Relaxed structures: Ti2Pd5Cu

In Ti2Pd5Cu, a fraction x of the Ti atoms was replaced by Re. Every composition used one cell of 16 atoms with 4 of these sites, and the atoms and the lattice relaxed.

Ti2Pd5Cu (I4/mmm), spin-polarized, relaxed in PBEsol (VASP):
{"group": "I4/mmm", "cell": {"a": 5.499, "c": 7.508}, "sites": [["Cu", "2b", 0, 0, 0.5], ["Pd", "2a", 0, 0, 0], ["Pd", "8f", 0.25, 0.25, 0.25], ["Ti", "4c", 0, 0.5, 0]]}

TiRePd5Cu (Immm), relaxed in PBEsol (VASP):
{"group": "Immm", "cell": {"a": 5.429, "b": 5.488, "c": 7.595}, "sites": [["Cu", "2c", 0, 0, 0.5], ["Pd", "2a", 0, 0, 0], ["Pd", "8k", 0.25, 0.25, 0.25], ["Re", "2d", 0, 0.5, 0], ["Ti", "2b", 0, 0.5, 0.5]]}

Re2Pd5Cu (I4/mmm), spin-polarized, relaxed in PBEsol (VASP):
{"group": "I4/mmm", "cell": {"a": 5.432, "c": 7.659}, "sites": [["Cu", "2b", 0, 0, 0.5], ["Pd", "2a", 0, 0, 0], ["Pd", "8f", 0.25, 0.25, 0.25], ["Re", "4c", 0, 0.5, 0]]}
